Relaxed structures: Ga4P2AsSb

Films of Ga4P2AsSb with (11-20) faces were cut to different thicknesses. Each has the bulk's composition, and bare surfaces. The in-plane lattice was held at the bulk's, and all atoms relaxed.

The (11-20) surface of Ga4P2AsSb (R3m), 4.1 Å film, relaxed in PBE:
16
Lattice="13.4942 -0.002 0 -1.222 6.9294 0 0 0 15.0307" pbc="T T F"
Sb 12.8 3.266 5.972
As 5.428 6.738 6.258
P 3.031 1.48 6.434
P 9.045 5.041 6.446
Ga 0.815 1.468 7.239
Ga 10.41 3.255 7.18
Ga 6.839 4.983 7.258
Ga 3.178 6.674 7.259
Ga 7.45 1.519 7.772
Ga 3.789 3.209 7.772
Ga 0.204 4.933 7.792
Ga 9.799 6.72 7.851
P 9.656 1.576 8.585
P 2.42 4.945 8.597
As 6.039 3.274 8.773
Sb 12.189 6.731 9.059

The (11-20) surface of Ga4P2AsSb (R3m), 6.1 Å film, relaxed in PBE:
24
Lattice="13.4942 -0.002 0 -1.222 6.9294 0 0 0 17.0615" pbc="T T F"
Sb -0.616 3.556 6.033
As 6.748 0.023 6.277
P 3.183 1.723 6.4
P 9.112 5.165 6.396
Ga 0.872 1.497 6.748
Ga 10.361 3.212 6.91
Ga 6.829 4.963 6.895
Ga 3.17 6.691 6.953
Ga 7.278 1.086 8.531
P 9.666 1.548 8.531
Ga 3.58 2.828 8.531
As 6.045 3.283 8.531
Ga 0.067 4.459 8.531
P 2.437 5.006 8.531
Ga 9.525 6.26 8.531
Sb 12.177 6.732 8.531
Ga 3.17 6.691 10.108
Ga 10.361 3.212 10.152
Ga 6.829 4.963 10.167
Ga 0.872 1.497 10.313
P 3.183 1.723 10.662
P 9.112 5.165 10.665
As 6.748 0.023 10.785
Sb -0.616 3.556 11.029

The (11-20) surface of Ga4P2AsSb (R3m), 8.1 Å film, relaxed in PBE:
32
Lattice="13.4942 -0.002 0 -1.222 6.9294 0 0 0 19.0922" pbc="T T F"
Sb 12.852 3.521 5.869
As 6.752 0.014 6.248
P 3.195 1.736 6.449
P 9.111 5.171 6.473
Ga 0.872 1.585 6.827
Ga 10.417 3.256 7.007
Ga 6.833 5.008 7.035
Ga 3.219 6.738 7.069
Ga 0.118 4.595 8.233
Ga 7.327 1.181 8.387
Ga 3.598 2.904 8.499
Ga 9.584 6.361 8.496
P 9.688 1.607 8.565
As 6.066 3.33 8.634
P 2.454 5.062 8.559
Sb 12.229 6.813 8.604
P 3.065 1.598 10.534
Sb 12.84 3.348 10.489
P 9.077 5.072 10.527
As 5.455 6.795 10.458
Ga 10.195 2.897 10.596
Ga 2.987 6.369 10.593
Ga 6.716 4.646 10.705
Ga 0.728 1.13 10.859
Ga 3.83 3.273 12.023
Ga 7.444 1.544 12.057
Ga 9.806 6.72 12.086
Ga 0.261 5.05 12.265
P 9.722 1.707 12.619
P 2.584 5.201 12.643
As 6.141 3.479 12.844
Sb 13.463 0.057 13.223

The (11-20) surface of Ga4P2AsSb (R3m), 10.2 Å film, relaxed in PBE:
40
Lattice="13.4942 -0.002 0 -1.222 6.9294 0 0 0 21.123" pbc="T T F"
Sb -0.633 3.595 5.902
As 6.771 0.054 6.298
P 3.234 1.774 6.462
P 9.128 5.193 6.487
Ga 0.902 1.627 6.722
Ga 10.423 3.272 7.023
Ga 6.852 5.029 7.008
Ga 3.231 6.764 7.084
Ga 0.115 4.618 8.302
Sb 12.217 6.835 8.422
Ga 7.32 1.183 8.473
Ga 3.617 2.915 8.542
Ga 9.586 6.362 8.536
P 9.688 1.607 8.585
As 6.07 3.338 8.571
P 2.463 5.07 8.571
Ga 0.774 1.2 10.561
P 3.108 1.649 10.561
Ga 10.205 2.924 10.561
Sb 12.855 3.405 10.561
Ga 6.725 4.683 10.561
P 9.085 5.108 10.561
Ga 2.99 6.388 10.561
As 5.474 6.847 10.561
P 9.688 1.607 12.538
Ga 3.617 2.915 12.581
As 6.07 3.338 12.552
P 2.463 5.07 12.552
Ga 9.586 6.362 12.587
Ga 7.32 1.183 12.65
Sb 12.217 6.835 12.701
Ga 0.115 4.618 12.821
Ga 3.231 6.764 14.039
Ga 10.423 3.272 14.1
Ga 6.852 5.029 14.115
Ga 0.902 1.627 14.401
P 9.128 5.193 14.636
P 3.234 1.774 14.661
As 6.771 0.054 14.825
Sb -0.633 3.595 15.221
